Relaxed structures: Fe2CoNi

In Fe2CoNi, every Ni atom was replaced by Pd or Pt. Each began in the structure of Fe2CoNi, and the atoms and the lattice relaxed within its symmetry.

Fe2CoPd (P4mm), held on the lattice of Fe2CoNi, spin-polarized, relaxed in PBEsol (VASP):
{"group": "P4mm", "cell": {"a": 2.883, "c": 15.822}, "sites": [["Co", "1b", 0.5, 0.5, 0.0806], ["Co", "1b", 0.5, 0.5, 0.4129], ["Co", "1b", 0.5, 0.5, 0.9232], ["Fe", "1a", 0, 0, 0.0021], ["Fe", "1a", 0, 0, 0.1544], ["Fe", "1a", 0, 0, 0.3376], ["Fe", "1a", 0, 0, 0.487], ["Fe", "1a", 0, 0, 0.6684], ["Fe", "1a", 0, 0, 0.8506], ["Pd", "1b", 0.5, 0.5, 0.2464], ["Pd", "1b", 0.5, 0.5, 0.5789], ["Pd", "1b", 0.5, 0.5, 0.758]]}
